Relaxed structures: Ga2AlN3

In Ga2AlN3, every Al atom was replaced by Sc or In. Each began in the structure of Ga2AlN3, and the atoms and the lattice relaxed within its symmetry.

Ga2ScN3 (P3m1), held on the lattice of Ga2AlN3, relaxed in PBEsol (VASP):
{"group": "P3m1", "cell": {"a": 3.152, "c": 7.719}, "sites": [["Ga", "1a", 0, 0, 0.9928], ["Ga", "1c", "2/3", "1/3", 0.6726], ["N", "1a", 0, 0, 0.236], ["N", "1b", "1/3", "2/3", 0.5977], ["N", "1c", "2/3", "1/3", 0.9172], ["Sc", "1b", "1/3", "2/3", 0.3338]]}
